Crystal record: AlZn3P2 (C2/m)

This crystal was built from Mg2B (P-3m1) by replacing Mg by Al, then replacing B by P, then replacing 75% of the Al by Zn in an ordered pattern.

Method
Structure relaxed by PBEsol in a DFT program. Relaxed separately: the machine-learned potential PET-MAD-S 1.6.

Computing times, on virtual CPUs of a shared AMD EPYC server
Method | k-points | One run
PBEsol | 10×10×10 | 90 s on 2 CPUs
PET-MAD-S 1.6 | n/a | under 1 s on 1 CPU
One run is the wall time to compute the 12-atom cell from scratch, at fixed geometry with those k-points, plus any analysis of its bands, orbitals and charges, which differs between methods.

The formation energy's elemental references include orthorhombic P. The density of states is a broadened average over interpolated bands, and can be 20% or more from the value at the Fermi level itself.

Structure
The crystal is monoclinic, C2/m (No. 12), with a = 22.319 Å, b = 3.161 Å, c = 5.539 Å, β = 104.4°. Its sites are P 4i (0.2808, 0, 0.617), 4i (0.7815, 0, 0.113); Zn 4i (0.1333, 0, 0.141), 4i (0.3655, 0, 0.377), 4i (0.0463, 0, 0.389); Al 4i (0.4546, 0, 0.133).

Properties
Method | Formation energy (eV/atom) | Volume per atom (Å³) | Density of states within 0.4 eV of E_F (states/eV per atom)
PBEsol | 0.098 | 15.77 | 0.32
PET-MAD-S 1.6 | 0.143 | 16.07 | n/a

It has no band gap in PBEsol.

Stability
At 0 K, PBEsol finds a vibration that is very soft or unstable. In PBEsol it is unstable against its elements.